Ca2NiPtGa (Imm2)

This crystal was derived from Ca2Ni2Ga (Immm) by replacing 50% of the Ni by Pt in an ordered pattern.

Method
r2SCAN: meta-GGA DFT (our DFT code), gave the structure
HSE06: hybrid DFT (our DFT code), relaxed for itself
PBEsol: plane-wave DFT (our DFT code), relaxed for itself
MACE-MPA-0: machine-learned potential, relaxed for itself

Computing times, on virtual CPUs of a shared AMD EPYC server
Method | k-points | One run
r2SCAN (our DFT code) | 11×11×11 | 3 min on 1 CPU
PBEsol (our DFT code) | 11×11×11 | 1.7 min on 1 CPU
r2SCAN+rVV10 (our DFT code) | 11×11×11 | 1.7 min on 1 CPU
MS-PBEl (VASP) | 11×11×11 | not given
HSE06 (our DFT code) | 9×9×9 | 3 min on 8 CPUs
MACE-MPA-0 | n/a | under 1 s on 1 CPU
PBEsol+DMFT (w2dynamics) | 8×8×8 | not given
One run is the wall time to compute the 5-atom cell from scratch, at fixed geometry with those k-points, plus any analysis of its bands, orbitals and charges, which differs between methods. DMFT's k-points and times are for primitive cells, which can have fewer atoms, and one run covers its bands and all the iterations of its loop.

The properties listed below are for a state with no moment on Ni. HSE06 tends to make a metal's bands too wide and its moments too large, so a GGA is often nearer to measurement. The density of states is a broadened average over interpolated bands, and can be 20% or more from the value at the Fermi level itself.

Structure
data_Ca2NiPtGa
_symmetry_space_group_name_H-M 'Imm2'
_symmetry_Int_Tables_number 44
_cell_length_a 4.129
_cell_length_b 8.922
_cell_length_c 5.463
_cell_angle_alpha 90
_cell_angle_beta 90
_cell_angle_gamma 90
loop_
_atom_site_label
_atom_site_fract_x
_atom_site_fract_y
_atom_site_fract_z
Ca1 0 0.3042 0.0007
Ni1 0 0 0.2463
Pt1 0 0 0.7377
Ga1 0.5 0 0.0147

Properties
Property | Method and value
Formation energy (eV/atom) | r2SCAN gives −0.698, HSE06 gives −0.693, PBEsol gives −0.654, MACE-MPA-0 gives −0.693
Volume per atom (Å³) | r2SCAN gives 20.12, HSE06 gives 20.49, PBEsol gives 19.66, MACE-MPA-0 gives 20.66
Bulk modulus (GPa) | HSE06 gives 68, PBEsol gives 78, MACE-MPA-0 gives 62
Density of states at E_F (states/eV per atom) | r2SCAN gives 0.46, HSE06 gives 0.35, PBEsol gives 0.51
Shear modulus (GPa) | HSE06 gives 32, PBEsol gives 34, MACE-MPA-0 gives 33
Debye temperature from elasticity (K) | HSE06 gives 269, PBEsol gives 277, MACE-MPA-0 gives 272
Highest phonon at Γ (cm⁻¹) | r2SCAN gives 232, HSE06 gives 230, PBEsol gives 234, MACE-MPA-0 gives 192

It has no band gap in r2SCAN. It has none in HSE06 either. Dynamical mean-field theory (PBEsol+DMFT in w2dynamics; U = 8.5 eV and J = 0.93 eV on Ni d) describes the paramagnet at 600 K. Such results depend on U and J. The paramagnet is a Fermi liquid. It has a mass enhancement of 1.1 and no large unscreened d moment.

Stability
At 0 K, r2SCAN finds no imaginary vibration at the zone centre.